Relaxed structures: HgGeCl6

In a sheet of HgGeCl6, a fraction x of the Cl atoms was replaced by Br. Every composition used one cell of 8 atoms with 6 of these sites, and the atoms and the in-plane lattice relaxed.

A sheet of HgGeBrCl5, unstable to distortion according to a learned potential, relaxed in PBEsol (GPAW):
8
Lattice="6.4536 0.1045 0 -3.1363 5.5793 0 0 0 15.7649" pbc="T T F"
Cl -0.914 2.135 6.477
Cl 1.95 3.664 6.531
Cl -0.774 5.377 6.462
Ge 0.013 3.721 7.845
Hg 3.271 1.912 7.94
Cl -1.856 3.81 9.183
Cl 0.913 2.137 9.26
Br 1.077 5.453 9.361

A sheet of HgGeBr3Cl3, unstable to distortion according to a learned potential, relaxed in PBEsol (GPAW):
8
Lattice="6.3781 0.0069 0 -3.1831 6.0069 0 0 0 15.8212" pbc="T T F"
Br -1.115 2.318 6.413
Cl 1.752 3.958 6.456
Cl -0.996 5.716 6.579
Ge -0.014 4.129 7.862
Hg 3.212 1.939 7.982
Br 1.018 2.243 9.334
Cl -1.766 4.013 9.323
Br 1.127 5.739 9.336

A sheet of HgGeBr5Cl, unstable to distortion according to a learned potential, relaxed in PBEsol (GPAW):
8
Lattice="6.7365 0.0797 0 -3.2992 5.7186 0 0 0 15.8776" pbc="T T F"
Br -0.896 2.08 6.452
Br 2.065 3.895 6.491
Br -0.977 5.549 6.493
Hg 3.437 1.95 7.873
Ge 0.05 3.8 7.983
Cl 1.032 2.224 9.316
Br -1.979 3.76 9.428
Br 0.981 5.574 9.474

A sheet of HgGeBr6, relaxed in PBEsol (GPAW):
8
Lattice="6.7383 0 0 -3.3692 5.8355 0 0 0 15.9058" pbc="T T F"
Br -1.006 2.155 6.47
Br 2.006 3.887 6.47
Br -1 5.63 6.47
Hg 3.369 1.945 7.953
Ge 0 3.89 7.953
Br 1.006 2.155 9.436
Br -2.006 3.887 9.436
Br 1 5.63 9.436
